Crystal record: Co2PdAu5Ni6 (C2)

This crystal was derived from CoPd3Ni3 (Imm2; itself made from Ni by substitution) by replacing 83.3% of the Pd by Au in an ordered pattern.

How was it computed?
The geometry is from PBEsol (420 eV cutoff) under symmetry constraints. Single-point runs followed with the hybrid HSE06. Values from the machine-learned potential PET-OMat-S follow a separate relaxation.

Computing times, on virtual CPUs of a shared AMD EPYC server
Method | k-points | One run
PBEsol | 7×7×7 | 5.3 min on 2 CPUs
r2SCAN | 7×7×7 | 4.1 min on 4 CPUs
HSE06 | 7×7×7 | 11 min on 16 CPUs
PET-OMat-S | n/a | under 1 s on 1 CPU
One run is the wall time to compute the 14-atom cell from scratch, at fixed geometry with those k-points, plus any analysis of its bands, orbitals and charges, which differs between methods.

HSE06 tends to make a metal's bands too wide and its moments too large, so a GGA is often nearer to measurement. The density of states is a broadened average over interpolated bands, and can be 20% or more from the value at the Fermi level itself. Bulk Co2PdAu5Ni6 was computed with parallel spins. At its relaxed geometry under PBEsol, the lower of two antiparallel starts ends within 15 meV per magnetic atom, so the true order is left open.

Where are the atoms?
Monoclinic, C2 (No. 5), with a = 4.371 Å, b = 19.851 Å, c = 4.370 Å, β = 103.4°
Co 2b (0, 0.7690, 1/2), 2a (0, 0.2692, 0)
Ni 2a (0, 0.0058, 0), 2b (0, 0.5058, 1/2), 2a (0, 0.7131, 0), 2b (0, 0.2134, 1/2), 2b (0, 0.6520, 1/2), 2a (0, 0.1522, 0)
Au 2b (0, 0.9350, 1/2), 2a (0, 0.8458, 0), 2b (0, 0.3459, 1/2), 2a (0, 0.5784, 0), 2b (0, 0.0797, 1/2)
Pd 2a (0, 0.4349, 0)

What is known of its stability?
At 0 K, PET-OMat-S finds it unstable, with imaginary vibration at the zone centre (down to 33i cm⁻¹). In PBEsol it is unstable against its elements.

What does the calculation predict?
Method | Formation energy (eV/atom) | Spin moment per atom (μB) | Volume per atom (Å³) | Density of states within 0.4 eV of E_F (states/eV per atom)
PBEsol | 0.103 | 0.47 | 13.17 | 1.25
HSE06 | n/a | 0.71 | n/a | 0.25
PET-OMat-S | 0.093 | n/a | 13.76 | n/a

It has no band gap in PBEsol, and the states at the Fermi level are mainly Ni d and Co d. It has none in HSE06 either.